Relaxed structures: CaLaAl2Si2

One point defect at a time was put into CaLaAl2Si2: Ca vacancy; Ca interstitial. The perfect cell has 24 atoms. Its lattice was held, and the atoms relaxed.

CaLaAl2Si2 (P-3m1), relaxed in GAM (VASP) (doubtful: it relaxed to a cell whose proportions differ from the given one's by over 8%):
{"group": "P-3m1", "cell": {"a": 4.219, "c": 7.921}, "sites": [["Al", "2d", "1/3", "2/3", 0.2404], ["Ca", "1a", 0, 0, 0], ["La", "1b", 0, 0, 0.5], ["Si", "2d", "1/3", "2/3", 0.7654]]}

A neutral Ca vacancy in CaLaAl2Si2 (P-3m1), 24-atom cell, relaxed in r2SCAN (our DFT code):
{"group": "P-3m1", "cell": {"a": 8.399, "c": 8.946}, "sites": [["Al", "2d", "1/3", "2/3", 0.2521], ["Al", "6i", 0.1647, 0.3294, 0.7559], ["Ca", "3e", 0, 0.5, 0], ["La", "1b", 0, 0, 0.5], ["La", "3f", 0, 0.5, 0.5], ["Si", "2d", "1/3", "2/3", 0.7564], ["Si", "6i", 0.1679, 0.3358, 0.2452]]}

A neutral Ca vacancy in CaLaAl2Si2 (P-3m1), 24-atom cell, relaxed in PBEsol (our DFT code):
{"group": "P-3m1", "cell": {"a": 8.391, "c": 8.64}, "sites": [["Al", "2d", "1/3", "2/3", 0.2489], ["Al", "6i", 0.1645, 0.329, 0.7617], ["Ca", "3e", 0, 0.5, 0], ["La", "1b", 0, 0, 0.5], ["La", "3f", 0, 0.5, 0.5], ["Si", "2d", "1/3", "2/3", 0.7526], ["Si", "6i", 0.168, 0.3359, 0.2497]]}

A neutral Ca vacancy in CaLaAl2Si2 (P-3m1), 24-atom cell, relaxed in GAM (VASP) (doubtful: it relaxed to a cell whose proportions differ from the given one's by over 8%):
{"group": "P-3m1", "cell": {"a": 8.439, "c": 7.921}, "sites": [["Al", "2d", "1/3", "2/3", 0.2421], ["Al", "6i", 0.1652, 0.3304, 0.7657], ["Ca", "3e", 0, 0.5, 0], ["La", "1b", 0, 0, 0.5], ["La", "3f", 0, 0.5, 0.5], ["Si", "2d", "1/3", "2/3", 0.7638], ["Si", "6i", 0.1673, 0.3346, 0.2331]]}

A neutral Ca interstitial in CaLaAl2Si2 (P-3m1), 24-atom cell, relaxed in r2SCAN (our DFT code):
{"group": "P3m1", "cell": {"a": 8.399, "c": 8.946}, "sites": [["Al", "1a", 0, 0, 0.3105], ["Al", "1b", "1/3", "2/3", 0.7358], ["Al", "3d", 0.3215, 0.1607, 0.7618], ["Al", "3d", 0.503, 0.006, 0.2463], ["Ca", "1a", 0, 0, 0.9958], ["Ca", "1c", "2/3", "1/3", 0.9884], ["Ca", "3d", 0.1946, 0.3892, 0.9893], ["La", "1c", "2/3", "1/3", 0.4937], ["La", "3d", 0.1743, 0.3487, 0.4887], ["Si", "1a", 0, 0, 0.6728], ["Si", "1b", "1/3", "2/3", 0.2352], ["Si", "3d", 0.3229, 0.1614, 0.2168], ["Si", "3d", 0.502, 0.004, 0.7386]]}

A neutral Ca interstitial in CaLaAl2Si2 (P-3m1), 24-atom cell, relaxed in PBEsol (our DFT code):
{"group": "P3m1", "cell": {"a": 8.391, "c": 8.64}, "sites": [["Al", "1a", 0, 0, 0.3227], ["Al", "1b", "1/3", "2/3", 0.7348], ["Al", "3d", 0.3202, 0.1601, 0.76], ["Al", "3d", 0.5032, 0.0063, 0.2421], ["Ca", "1a", 0, 0, 0.9977], ["Ca", "1c", "2/3", "1/3", 0.9874], ["Ca", "3d", 0.1941, 0.3881, 0.9895], ["La", "1c", "2/3", "1/3", 0.493], ["La", "3d", 0.1758, 0.3517, 0.4886], ["Si", "1a", 0, 0, 0.6619], ["Si", "1b", "1/3", "2/3", 0.239], ["Si", "3d", 0.322, 0.161, 0.2206], ["Si", "3d", 0.5021, 0.0041, 0.7392]]}

A neutral Ca interstitial in CaLaAl2Si2 (P-3m1), 24-atom cell, relaxed in GAM (VASP) (doubtful: it relaxed to a cell whose proportions differ from the given one's by over 8%):
{"group": "P3m1", "cell": {"a": 8.439, "c": 7.921}, "sites": [["Al", "1a", 0, 0, 0.3345], ["Al", "1b", "1/3", "2/3", 0.7409], ["Al", "3d", 0.3237, 0.1618, 0.7497], ["Al", "3d", 0.5026, 0.0051, 0.2311], ["Ca", "1a", 0, 0, 0.9997], ["Ca", "1c", "2/3", "1/3", 0.9881], ["Ca", "3d", 0.187, 0.3741, 0.9896], ["La", "1c", "2/3", "1/3", 0.4892], ["La", "3d", 0.1764, 0.3529, 0.4894], ["Si", "1a", 0, 0, 0.6581], ["Si", "1b", "1/3", "2/3", 0.2354], ["Si", "3d", 0.3224, 0.1612, 0.2245], ["Si", "3d", 0.5014, 0.0028, 0.7527]]}
